Relaxed structures: Ba2ZnO3

In Ba2ZnO3, one O atom in 12 (site 1 of 4) was replaced by H or As. All runs used one cell of 24 atoms, in which the atoms and the lattice relaxed.

Ba2ZnO3 (C2/c), relaxed in vdW-DF (SIESTA):
{"group": "C2/c", "cell": {"a": 5.997, "b": 11.678, "c": 12.865, "beta": 93.36}, "sites": [["Ba", "8f", 0.2337, 0.2056, 0.8478], ["Ba", "8f", 0.2394, 0.1038, 0.4251], ["O", "4e", 0, 0.0059, 0.75], ["O", "4e", 0, 0.4056, 0.75], ["O", "8f", 0.1819, 0.3275, 0.3675], ["O", "8f", 0.2276, 0.0987, 0.0345], ["Zn", "8f", 0.2281, 0.4973, 0.3363]]}

H substituting for O (site 1 of 4) in Ba2ZnO3 (C2/c), 1 in 12, relaxed in r2SCAN (our DFT code):
24
Lattice="-5.7408 0 -0.0969 -2.8704 5.7531 -0.0484 0.5784 0 -12.6174" pbc="T T T"
O -6.802 4.626 -12.249
Ba -3.834 4.527 -11.822
O -3.665 1.927 -10.968
Ba -0.942 2.346 -10.757
Zn -3.834 0.01 -10.607
O -5.307 4.896 -9.56
H -2.437 5.623 -9.511
Zn -1.039 0.01 -8.416
Ba -3.931 2.346 -8.266
O -1.208 1.927 -8.055
Ba -6.78 4.527 -7.298
O -3.812 4.626 -6.871
O -4.04 1.131 -5.926
Ba -1.059 1.196 -5.402
O -6.574 3.804 -4.724
Ba -3.96 3.401 -4.458
Zn -6.812 5.745 -4.344
O -2.726 1.118 -3.203
O -2.726 5.727 -3.203
Zn -4.38 5.745 -2.159
Ba -7.233 3.401 -2.044
O -4.618 3.804 -1.779
Ba -4.392 1.196 -1.003
O -1.412 1.131 -0.48

H substituting for O (site 1 of 4) in Ba2ZnO3 (C2/c), 1 in 12, relaxed in PBEsol (our DFT code):
24
Lattice="-5.6964 0 -0.0766 -2.8482 5.697 -0.0383 0.6166 0 -12.5024" pbc="T T T"
O -6.707 4.573 -12.131
Ba -3.748 4.487 -11.698
O -3.546 1.924 -10.86
Ba -0.874 2.335 -10.65
Zn -3.749 0.011 -10.497
O -5.234 4.765 -9.453
H -2.386 5.62 -9.415
Zn -1.022 0.011 -8.333
Ba -3.898 2.335 -8.18
O -1.225 1.924 -7.97
Ba -6.72 4.487 -7.209
O -3.761 4.573 -6.776
O -4.007 1.126 -5.877
Ba -1.042 1.18 -5.345
O -6.501 3.748 -4.675
Ba -3.917 3.368 -4.395
Zn -6.739 5.687 -4.284
O -2.694 1.153 -3.164
O -2.694 5.642 -3.164
Zn -4.346 5.687 -2.12
Ba -7.167 3.368 -2.009
O -4.584 3.748 -1.729
Ba -4.346 1.18 -0.983
O -1.381 1.126 -0.45

H substituting for O (site 1 of 4) in Ba2ZnO3 (C2/c), 1 in 12, relaxed in r2SCAN+rVV10 (our DFT code):
24
Lattice="-5.6942 0 -0.0887 -2.8471 5.7223 -0.0444 0.5911 0 -12.5868" pbc="T T T"
O -6.723 4.601 -12.215
Ba -3.785 4.5 -11.79
O -3.621 1.917 -10.931
Ba -0.908 2.334 -10.725
Zn -3.785 0.005 -10.574
O -5.251 4.836 -9.529
H -2.404 5.576 -9.484
Zn -1.022 0.005 -8.395
Ba -3.9 2.334 -8.244
O -1.186 1.917 -8.037
Ba -6.716 4.5 -7.267
O -3.779 4.601 -6.842
O -3.989 1.126 -5.912
Ba -1.048 1.195 -5.388
O -6.526 3.783 -4.702
Ba -3.915 3.386 -4.441
Zn -6.747 5.718 -4.324
O -2.699 1.133 -3.191
O -2.699 5.716 -3.191
Zn -4.345 5.718 -2.146
Ba -7.178 3.386 -2.03
O -4.567 3.783 -1.769
Ba -4.351 1.195 -0.994
O -1.41 1.126 -0.47

H substituting for O (site 1 of 4) in Ba2ZnO3 (C2/c), 1 in 12, relaxed in vdW-DF (SIESTA):
24
Lattice="-5.9327 0 -0.0703 -2.9663 5.9261 -0.0351 0.6607 0 -12.8822" pbc="T T T"
O -6.964 4.794 -12.489
Ba -3.85 4.684 -12.066
O -3.641 2.084 -11.246
Ba -0.851 2.481 -10.965
Zn -3.741 0.027 -10.714
O -5.437 4.594 -9.732
H -2.471 5.89 -9.697
Zn -1.201 0.027 -8.68
Ba -4.09 2.481 -8.429
O -1.301 2.084 -8.148
Ba -7.025 4.684 -7.398
O -3.91 4.794 -6.975
O -4.224 1.177 -6.032
Ba -1.1 1.216 -5.537
O -6.735 3.908 -4.813
Ba -4.092 3.501 -4.521
Zn -7.039 5.924 -4.393
O -2.801 1.161 -3.256
O -2.801 5.8 -3.256
Zn -4.496 5.924 -2.188
Ba -7.443 3.501 -2.06
O -4.8 3.908 -1.769
Ba -4.503 1.216 -0.974
O -1.378 1.177 -0.48

As substituting for O (site 1 of 4) in Ba2ZnO3 (C2/c), 1 in 12, spin-polarized, relaxed in r2SCAN (our DFT code):
24
Lattice="-6.0351 0 -0.0059 -3.0176 5.6627 -0.0029 0.8113 0 -13.1361" pbc="T T T"
O -6.545 4.551 -12.815
Ba -3.911 4.438 -12.487
O -3.293 1.973 -11.705
Zn -3.57 0.13 -11.223
Ba -0.848 2.44 -11.215
O -5.427 4.888 -9.858
As -2.409 5.207 -9.855
Zn -1.248 0.13 -8.487
Ba -3.97 2.44 -8.495
O -1.525 1.973 -8.005
Ba -6.943 4.438 -7.229
O -4.308 4.551 -6.901
O -4.373 1.098 -5.972
Ba -1.074 1.148 -5.46
O -6.848 3.712 -4.685
Ba -4.168 3.297 -4.522
Zn -7.164 5.644 -4.343
O -2.815 1.035 -3.287
O -2.815 5.625 -3.287
Zn -4.5 5.644 -2.237
Ba -7.496 3.297 -2.058
O -4.817 3.712 -1.894
Ba -4.556 1.148 -1.114
O -1.257 1.098 -0.602

As substituting for O (site 1 of 4) in Ba2ZnO3 (C2/c), 1 in 12, spin-polarized, relaxed in PBEsol (our DFT code):
24
Lattice="-5.9709 0 -0.0013 -2.9855 5.6091 -0.0006 0.8126 0 -13.0279" pbc="T T T"
O -6.472 4.5 -12.72
Ba -3.865 4.4 -12.382
O -3.246 1.971 -11.625
Zn -3.529 0.138 -11.136
Ba -0.824 2.416 -11.131
O -5.361 4.817 -9.772
As -2.376 5.123 -9.772
Zn -1.223 0.138 -8.408
Ba -3.928 2.416 -8.413
O -1.506 1.971 -7.918
Ba -6.857 4.4 -7.162
O -4.251 4.5 -6.824
O -4.33 1.096 -5.935
Ba -1.05 1.137 -5.409
O -6.753 3.666 -4.646
Ba -4.115 3.268 -4.478
Zn -7.075 5.592 -4.309
O -2.782 1.063 -3.258
O -2.782 5.549 -3.258
Zn -4.461 5.592 -2.208
Ba -7.421 3.268 -2.039
O -4.783 3.666 -1.871
Ba -4.514 1.137 -1.106
O -1.234 1.096 -0.58

As substituting for O (site 1 of 4) in Ba2ZnO3 (C2/c), 1 in 12, spin-polarized, relaxed in r2SCAN+rVV10 (our DFT code):
24
Lattice="-5.9409 0 -0.0011 -2.9704 5.6477 -0.0005 0.809 0 -13.1106" pbc="T T T"
O -6.461 4.537 -12.793
Ba -3.822 4.42 -12.464
O -3.262 1.967 -11.65
Zn -3.512 0.119 -11.203
Ba -0.801 2.417 -11.174
O -5.334 4.841 -9.834
As -2.364 5.15 -9.834
Zn -1.215 0.119 -8.464
Ba -3.927 2.417 -8.493
O -1.465 1.967 -8.017
Ba -6.846 4.42 -7.204
O -4.208 4.537 -6.875
O -4.27 1.104 -5.971
Ba -1.067 1.154 -5.455
O -6.756 3.707 -4.667
Ba -4.082 3.299 -4.511
Zn -7.043 5.64 -4.334
O -2.768 1.06 -3.278
O -2.768 5.642 -3.278
Zn -4.434 5.64 -2.223
Ba -7.395 3.299 -2.046
O -4.721 3.707 -1.891
Ba -4.47 1.154 -1.102
O -1.267 1.104 -0.586

As substituting for O (site 1 of 4) in Ba2ZnO3 (C2/c), 1 in 12, spin-polarized, relaxed in vdW-DF (SIESTA):
24
Lattice="-6.1492 0 0.0217 -3.0746 5.8141 0.0109 0.8871 0 -13.5" pbc="T T T"
O -6.605 4.67 -13.154
Ba -3.897 4.564 -12.828
O -3.294 2.048 -12.026
Zn -3.568 0.156 -11.52
Ba -0.786 2.526 -11.531
O -5.484 4.954 -10.103
As -2.409 5.338 -10.114
Zn -1.251 0.156 -8.708
Ba -4.033 2.526 -8.697
O -1.525 2.048 -8.202
Ba -7.071 4.564 -7.378
O -4.363 4.67 -7.053
O -4.429 1.131 -6.118
Ba -1.079 1.181 -5.606
O -6.973 3.786 -4.792
Ba -4.228 3.382 -4.629
Zn -7.276 5.786 -4.428
O -2.853 1.083 -3.364
O -2.853 5.748 -3.364
Zn -4.579 5.786 -2.278
Ba -7.627 3.382 -2.078
O -4.882 3.786 -1.915
Ba -4.626 1.181 -1.122
O -1.277 1.131 -0.61
